Relaxed structures: In2AlN3

In In2AlN3, every In atom was replaced by Sc, Ga or Y. Each began in the structure of In2AlN3, and the atoms and the lattice relaxed within its symmetry.

In2AlN3 (R3), relaxed in PBEsol (VASP):
{"group": "R3", "cell": {"a": 5.861, "c": 16.527}, "sites": [["Al", "3a", 0, 0, 0.3305], ["Al", "3a", 0, 0, 0.6677], ["In", "3a", 0, 0, 0.0007], ["In", "9b", 0.0079, 0.6681, 0.1657], ["N", "3a", 0, 0, 0.2148], ["N", "3a", 0, 0, 0.5537], ["N", "3a", 0, 0, 0.8733], ["N", "9b", 0.0031, 0.6349, 0.0341]]}

Ga2AlN3 (R3), relaxed in PBEsol (VASP):
{"group": "R3", "cell": {"a": 5.468, "c": 15.381}, "sites": [["Al", "3a", 0, 0, 0.3328], ["Al", "3a", 0, 0, 0.6672], ["Ga", "3a", 0, 0, 0.0004], ["Ga", "9b", 0.0007, 0.6685, 0.5006], ["N", "3a", 0, 0, 0.1267], ["N", "3a", 0, 0, 0.4563], ["N", "3a", 0, 0, 0.791], ["N", "9b", 0.0076, 0.6733, 0.2945]]}

Y2AlN3 (R3), relaxed in PBEsol (VASP):
{"group": "R3", "cell": {"a": 6.329, "c": 15.412}, "sites": [["Al", "3a", 0, 0, 0.3271], ["Al", "3a", 0, 0, 0.669], ["N", "3a", 0, 0, 0.1964], ["N", "3a", 0, 0, 0.5484], ["N", "3a", 0, 0, 0.8781], ["N", "9b", 0.0054, 0.6242, 0.0246], ["Y", "3a", 0, 0, 0.0167], ["Y", "9b", 0.0044, 0.6562, 0.1768]]}

Sc2AlN3 (R3), held on the lattice of In2AlN3, relaxed in PBEsol (VASP):
{"group": "R3", "cell": {"a": 5.861, "c": 16.527}, "sites": [["Al", "3a", 0, 0, 0.3305], ["Al", "3a", 0, 0, 0.6666], ["N", "3a", 0, 0, 0.2093], ["N", "3a", 0, 0, 0.5484], ["N", "3a", 0, 0, 0.8749], ["N", "9b", 0.0022, 0.644, 0.0348], ["Sc", "3a", 0, 0, 0.0007], ["Sc", "9b", 0.0023, 0.6727, 0.5018]]}
